Relaxed structures: Ga4Te2SeS

In Ga4Te2SeS, every Ga atom was replaced by Al or In. Each began in the structure of Ga4Te2SeS, and the atoms and the lattice relaxed within its symmetry.

Ga4Te2SeS (P3m1), relaxed in PBE+D3(BJ) (VASP):
{"group": "P3m1", "cell": {"a": 3.901, "c": 16.03}, "sites": [["Ga", "1a", 0, 0, 0.0741], ["Ga", "1a", 0, 0, 0.9226], ["Ga", "1c", "2/3", "1/3", 0.4279], ["Ga", "1c", "2/3", "1/3", 0.5811], ["S", "1b", "1/3", "2/3", 0.6393], ["Se", "1b", "1/3", "2/3", 0.3582], ["Te", "1c", "2/3", "1/3", 0.1589], ["Te", "1c", "2/3", "1/3", 0.838]]}

Al4Te2SeS (P3m1), relaxed in PBE+D3(BJ) (VASP):
{"group": "P3m1", "cell": {"a": 3.86, "c": 16.47}, "sites": [["Al", "1a", 0, 0, 0.0748], ["Al", "1a", 0, 0, 0.9201], ["Al", "1c", "2/3", "1/3", 0.428], ["Al", "1c", "2/3", "1/3", 0.5833], ["S", "1b", "1/3", "2/3", 0.6383], ["Se", "1b", "1/3", "2/3", 0.3605], ["Te", "1c", "2/3", "1/3", 0.159], ["Te", "1c", "2/3", "1/3", 0.836]]}

Al4Te2SeS (P3m1), held on the lattice of Ga4Te2SeS, relaxed in PBE+D3(BJ) (VASP):
{"group": "P3m1", "cell": {"a": 3.901, "c": 16.03}, "sites": [["Al", "1a", 0, 0, 0.0763], ["Al", "1a", 0, 0, 0.9179], ["Al", "1c", "2/3", "1/3", 0.4268], ["Al", "1c", "2/3", "1/3", 0.5857], ["S", "1b", "1/3", "2/3", 0.6399], ["Se", "1b", "1/3", "2/3", 0.3591], ["Te", "1c", "2/3", "1/3", 0.161], ["Te", "1c", "2/3", "1/3", 0.8332]]}
